Computed properties of Mg2PdGa3 (P63/mmc)

The starting structure is a calculated one from the Alexandria database (agm002344250).

Structure relaxed by r2SCAN in our DFT code. Also run on that structure: GAM (VASP). Relaxed separately: PBEsol (our DFT code) and the machine-learned potential PET-OMat-S.

Computing times, on virtual CPUs of a shared Intel Xeon server
Method | k-points | One run
r2SCAN (our DFT code) | 7×7×4 | 90 s on 1 CPU
r2SCAN (VASP) | 7×7×4 | not given
PBEsol (our DFT code) | 7×7×4 | 42 s on 1 CPU
GAM (VASP) | 7×7×4 | not given
r2SCAN+D3(BJ) (our DFT code) | 7×7×4 | 45 s on 1 CPU
HSE06 (our DFT code) | 7×7×4 | 69 s on 8 CPUs
PET-OMat-S | n/a | under 1 s on 1 CPU
One run is the wall time to compute the 12-atom cell from scratch, at fixed geometry with those k-points, plus any analysis of its bands, orbitals and charges, which differs between methods.

GAM is a nonseparable gradient functional of the Minnesota family, made for molecules, including those with transition metals. The density of states is a broadened average over interpolated bands, and can be 20% or more from the value at the Fermi level itself.

The crystal is hexagonal (P63/mmc). Its primitive cell in extended XYZ format, in Å:
12
Lattice="5.2291 0 0 -2.6146 4.5285 0 0 0 8.4972" pbc="T T T"
Mg 0 3.019 0.507
Mg 2.615 1.51 7.99
Mg 2.615 1.51 4.755
Mg 0 3.019 3.742
Ga 2.615 2.995 2.124
Ga 0 1.534 6.373
Ga -1.286 3.762 6.373
Ga 3.901 0.767 2.124
Ga 1.328 0.767 2.124
Ga 1.286 3.762 6.373
Pd 0 0 0
Pd 0 0 4.249

Property | Method and value
Formation energy (eV/atom) | r2SCAN gives −0.383, PBEsol gives −0.395, PET-OMat-S gives −0.345
Volume per atom (Å³) | r2SCAN gives 16.77, PBEsol gives 16.68, PET-OMat-S gives 17.51
Bulk modulus (GPa) | PBEsol gives 87, PET-OMat-S gives 70
Density of states within 0.4 eV of E_F (states/eV per atom) | r2SCAN gives 0.26, PBEsol gives 0.28, GAM gives 0.31
Highest phonon at Γ (cm⁻¹) | PBEsol gives 286, PET-OMat-S gives 271

It has no band gap in r2SCAN. It has none in HSE06 either. With 9×9×5 k-points in place of 7×7×4, r2SCAN gives a density of states within 0.4 eV of E_F of 0.23 states/eV per atom.

At 0 K, PBEsol finds no imaginary vibration at the zone centre, though PET-OMat-S finds it unstable, with imaginary vibration at the zone centre (down to 39i cm⁻¹).